Tetragonal MnFeGa2 from first principles

This crystal was modelled from MnRuGa2 (Pmmm; itself made from MnGa by substitution) by replacing Ru by Fe.

The geometry is from PBEsol (VASP, 500 eV cutoff) under symmetry constraints. Single-point runs followed with MS2 (VASP) and all-electron PBE (FLEUR). Values from the machine-learned potential PET-OMat-S follow a separate relaxation.

Computing times, on virtual CPUs of a shared server
Method | k-points | One run
PBEsol (VASP) | 13×13×7 | not given
PBE (FLEUR) | 13×13×7 | 8.4 min on 4 CPUs
MS2 (VASP) | 13×13×7 | not given
PET-OMat-S | n/a | under 1 s on 1 CPU
One run is the wall time to compute the 4-atom cell from scratch, at fixed geometry with those k-points, plus any analysis of its bands, orbitals and charges, which differs between methods.

The cell's proportions changed by 36% as it relaxed. The density of states is a broadened average over interpolated bands, and can be 20% or more from the value at the Fermi level itself. The formation energy's elemental references include antiferromagnetic fcc Mn. The Fermi velocity is from interpolated bands, which at times puts it 10 to 20% too low. The spins were started parallel, and another order may lie lower.

The crystal is tetragonal (P4/mmm). Its primitive cell in POSCAR format:
MnFeGa2
1.0
2.6505 0 0
0 2.6505 0
0 0 7.1186
Mn Ga Fe
1 2 1
Direct
0.5 0.5 0
0 0 0.7486
0 0 0.2514
0.5 0.5 0.5

At 0 K, PET-OMat-S finds no imaginary vibration in a supercell of 64 atoms.

Property | PBEsol | PET-OMat-S | MS2 | PBE
Formation energy (eV/atom) | −0.125 | −0.098 | n/a | n/a
Spin moment per atom (μB) | 1.05 | n/a | 1.11 | 1.06
Volume per atom (Å³) | 12.50 | 13.12 | n/a | n/a
Bulk modulus (GPa) | n/a | 99 | n/a | n/a
Density of states at E_F (states/eV per atom) | 0.86 | n/a | 0.60 | 0.78
Mean Fermi velocity (10⁵ m/s) | 2.7 | n/a | 3.4 | 2.9

It has no band gap in PBEsol, and the states at the Fermi level are mainly Fe d and Mn d.